Relaxed structures: MgPb3S2Se2

Films of MgPb3S2Se2 with (11-20) faces were cut to different thicknesses. Each has the bulk's composition, and bare surfaces. Indices refer to the conventional cell of the ordered crystal (R3m). The in-plane lattice was held at the bulk's, and all atoms relaxed.

The (11-20) surface of MgPb3S2Se2 (R3m), 4.1 Å film, relaxed in PBEsol:
16
Lattice="13.8366 0.002 0 -1.2251 7.0222 0 0 0 15.0581" pbc="T T F"
Pb 3.172 1.848 6.516
Se 8.16 2.146 6.496
Pb -0.571 3.608 6.497
Se 12.011 0.792 6.607
Pb 9.429 5.076 6.594
S 4.41 4.85 6.698
S 0.697 6.311 6.839
Mg 5.607 6.976 7.364
Mg 6.22 3.465 7.694
S 1.31 2.8 8.219
S 5.023 1.339 8.36
Pb 10.042 1.565 8.464
Se 11.399 4.303 8.451
Pb 2.56 5.359 8.542
Pb 0.041 0.097 8.561
Se 7.548 5.657 8.562

The (11-20) surface of MgPb3S2Se2 (R3m), 6.2 Å film, relaxed in PBEsol:
24
Lattice="13.8366 0.002 0 -1.2251 7.0222 0 0 0 17.1163" pbc="T T F"
Se 11.793 0.769 6.458
Se 7.602 2.114 6.477
Pb 3.471 2.187 6.514
Pb -0.311 3.771 6.539
Pb 9.597 5.342 6.451
S 0.598 6.147 6.551
S 4.67 4.55 6.75
Mg 5.595 6.825 6.962
Pb 13.799 0.122 8.558
S 4.927 1.063 8.558
Pb 9.704 1.638 8.558
S 1.507 2.713 8.558
Mg 6.312 3.316 8.558
Se 11.452 4.283 8.558
Pb 2.506 5.477 8.558
Se 7.571 5.778 8.558
Mg 5.595 6.825 10.154
S 4.67 4.55 10.366
Se 7.602 2.114 10.64
Pb 3.471 2.187 10.602
Pb -0.311 3.771 10.578
S 0.598 6.147 10.565
Se 11.793 0.769 10.659
Pb 9.597 5.342 10.665

The (11-20) surface of MgPb3S2Se2 (R3m), 8.2 Å film, relaxed in PBEsol:
32
Lattice="13.8366 0.002 0 -1.2251 7.0222 0 0 0 19.1744" pbc="T T F"
Se 12.03 0.773 6.28
Se 8.023 2.184 6.31
Pb 3.16 1.785 6.418
Pb -0.533 3.573 6.37
Pb 9.4 5.166 6.418
S 0.73 6.29 6.515
S 4.519 4.834 6.565
Mg 5.602 6.997 7.184
Mg 6.226 3.462 7.681
Pb 10.022 1.566 8.238
S 1.314 2.774 8.173
Pb 0.054 0.063 8.294
S 5.018 1.282 8.317
Se 11.358 4.309 8.281
Pb 2.593 5.398 8.38
Se 7.54 5.736 8.467
Se 8.152 2.225 10.707
Pb 3.205 1.887 10.795
Se 11.971 0.798 10.893
Pb -0.559 3.574 10.88
S 4.405 4.793 10.857
Pb 9.41 5.077 10.937
S 0.702 6.285 11.001
Mg 5.614 6.973 11.494
Mg 6.214 3.486 11.99
S 5.131 1.323 12.609
S 1.343 2.779 12.659
Pb 0.079 0.062 12.804
Pb 10.012 1.655 12.756
Pb 2.547 5.296 12.757
Se 11.417 4.284 12.894
Se 7.411 5.695 12.864

The (11-20) surface of MgPb3S2Se2 (R3m), 10.3 Å film, relaxed in PBEsol:
40
Lattice="13.8366 0.002 0 -1.2251 7.0222 0 0 0 21.2325" pbc="T T F"
Se 11.767 0.736 6.237
Pb -0.25 3.884 6.317
Se 7.493 2.182 6.548
Pb 9.437 5.31 6.465
Pb 3.62 1.959 6.584
S 0.859 6.264 6.577
S 4.633 4.582 6.874
Mg 5.515 6.876 7.213
S 1.427 2.681 8.139
Pb 13.81 0.145 8.29
Pb 9.807 1.674 8.276
Se 11.521 4.292 8.317
Mg 6.219 3.423 8.626
Pb 2.584 5.319 8.6
Se 7.542 5.893 8.605
S 4.999 0.974 8.777
Se 11.859 0.904 10.616
Pb 2.997 1.721 10.616
Se 7.864 2.365 10.616
Pb -0.533 3.632 10.616
S 4.826 4.514 10.616
Pb 9.616 5.285 10.616
S 0.439 6.267 10.616
Mg 5.667 6.921 10.616
S 4.999 0.974 12.455
Mg 6.219 3.423 12.607
Pb 2.584 5.319 12.632
Se 7.542 5.893 12.628
Pb 13.81 0.145 12.942
Se 11.521 4.292 12.915
Pb 9.807 1.674 12.957
S 1.427 2.681 13.094
Mg 5.515 6.876 14.02
S 4.633 4.582 14.358
Pb 3.62 1.959 14.649
Se 7.493 2.182 14.685
S 0.859 6.264 14.656
Pb 9.437 5.31 14.767
Pb -0.25 3.884 14.916
Se 11.767 0.736 14.995
